Relaxed structures: K3OBr

In K3OBr, every Br atom was replaced by Cl or I. Each began in the structure of K3OBr, and the atoms and the lattice relaxed within its symmetry.

K3OBr (P4/mbm), relaxed in HSE06 (VASP):
{"group": "P4/mbm", "cell": {"a": 7.37, "c": 5.253}, "sites": [["Br", "2d", 0, 0.5, 0], ["K", "2a", 0, 0, 0], ["K", "4h", 0.2231, 0.7231, 0.5], ["O", "2b", 0, 0, 0.5]]}

K3OBr (P4/mbm), relaxed in PBEsol (VASP):
{"group": "P4/mbm", "cell": {"a": 7.28, "c": 5.215}, "sites": [["Br", "2d", 0, 0.5, 0], ["K", "2a", 0, 0, 0], ["K", "4h", 0.2166, 0.7166, 0.5], ["O", "2b", 0, 0, 0.5]]}

K3OBr (P4/mbm), relaxed in r2SCAN (VASP):
{"group": "P4/mbm", "cell": {"a": 7.321, "c": 5.229}, "sites": [["Br", "2d", 0, 0.5, 0], ["K", "2a", 0, 0, 0], ["K", "4h", 0.2215, 0.7215, 0.5], ["O", "2b", 0, 0, 0.5]]}

K3OBr (P4/mbm), relaxed in WC (SIESTA):
{"group": "P4/mbm", "cell": {"a": 7.299, "c": 5.214}, "sites": [["Br", "2d", 0, 0.5, 0], ["K", "2a", 0, 0, 0], ["K", "4h", 0.2202, 0.7202, 0.5], ["O", "2b", 0, 0, 0.5]]}

K3OCl (P4/mbm), unstable to distortion according to a learned potential, relaxed in HSE06 (VASP):
{"group": "P4/mbm", "cell": {"a": 7.203, "c": 5.253}, "sites": [["Cl", "2d", 0, 0.5, 0], ["K", "2a", 0, 0, 0], ["K", "4h", 0.1919, 0.6919, 0.5], ["O", "2b", 0, 0, 0.5]]}

K3OCl (P4/mbm), unstable to distortion according to a learned potential, relaxed in PBEsol (VASP):
{"group": "P4/mbm", "cell": {"a": 7.105, "c": 5.217}, "sites": [["Cl", "2d", 0, 0.5, 0], ["K", "2a", 0, 0, 0], ["K", "4h", 0.1875, 0.6875, 0.5], ["O", "2b", 0, 0, 0.5]]}

K3OCl (P4/mbm), unstable to distortion according to a learned potential, relaxed in r2SCAN (VASP):
{"group": "P4/mbm", "cell": {"a": 7.128, "c": 5.249}, "sites": [["Cl", "2d", 0, 0.5, 0], ["K", "2a", 0, 0, 0], ["K", "4h", 0.1877, 0.6877, 0.5], ["O", "2b", 0, 0, 0.5]]}

K3OCl (P4/mbm), unstable to distortion according to a learned potential, relaxed in WC (SIESTA):
{"group": "P4/mbm", "cell": {"a": 7.128, "c": 5.217}, "sites": [["Cl", "2d", 0, 0.5, 0], ["K", "2a", 0, 0, 0], ["K", "4h", 0.1906, 0.6906, 0.5], ["O", "2b", 0, 0, 0.5]]}

K3OI (P4/mmm), relaxed in HSE06 (VASP):
{"group": "P4/mmm", "cell": {"a": 5.332, "c": 5.33}, "sites": [["I", "1c", 0.5, 0.5, 0], ["K", "1a", 0, 0, 0], ["K", "2e", 0, 0.5, 0.5], ["O", "1b", 0, 0, 0.5]]}

K3OI (started in P4/mmm), relaxed in PBEsol (VASP):
{"group": "Pm-3m", "cell": {"a": 5.268}, "sites": [["I", "1a", 0, 0, 0], ["K", "3c", 0, 0.5, 0.5], ["O", "1b", 0.5, 0.5, 0.5]]}

K3OI (started in P4/mmm), relaxed in r2SCAN (VASP):
{"group": "Pm-3m", "cell": {"a": 5.3}, "sites": [["I", "1b", 0.5, 0.5, 0.5], ["K", "3d", 0, 0, 0.5], ["O", "1a", 0, 0, 0]]}

K3OI (started in P4/mmm), relaxed in WC (SIESTA):
{"group": "Pm-3m", "cell": {"a": 5.276}, "sites": [["I", "1a", 0, 0, 0], ["K", "3c", 0, 0.5, 0.5], ["O", "1b", 0.5, 0.5, 0.5]]}

K3OCl (P4/mbm), held on the lattice of K3OBr, relaxed in HSE06 (VASP):
{"group": "P4/mbm", "cell": {"a": 7.37, "c": 5.251}, "sites": [["Cl", "2d", 0, 0.5, 0], ["K", "2a", 0, 0, 0], ["K", "4h", 0.1975, 0.6975, 0.5], ["O", "2b", 0, 0, 0.5]]}

K3OCl (P4/mbm), held on the lattice of K3OBr, relaxed in PBEsol (VASP):
{"group": "P4/mbm", "cell": {"a": 7.28, "c": 5.215}, "sites": [["Cl", "2d", 0, 0.5, 0], ["K", "2a", 0, 0, 0], ["K", "4h", 0.1933, 0.6933, 0.5], ["O", "2b", 0, 0, 0.5]]}

K3OCl (P4/mbm), held on the lattice of K3OBr, relaxed in r2SCAN (VASP):
{"group": "P4/mbm", "cell": {"a": 7.324, "c": 5.225}, "sites": [["Cl", "2d", 0, 0.5, 0], ["K", "2a", 0, 0, 0], ["K", "4h", 0.1954, 0.6954, 0.5], ["O", "2b", 0, 0, 0.5]]}

K3OCl (P4/mbm), held on the lattice of K3OBr, relaxed in WC (SIESTA):
{"group": "P4/mbm", "cell": {"a": 7.301, "c": 5.211}, "sites": [["Cl", "2d", 0, 0.5, 0], ["K", "2a", 0, 0, 0], ["K", "4h", 0.1968, 0.6968, 0.5], ["O", "2b", 0, 0, 0.5]]}
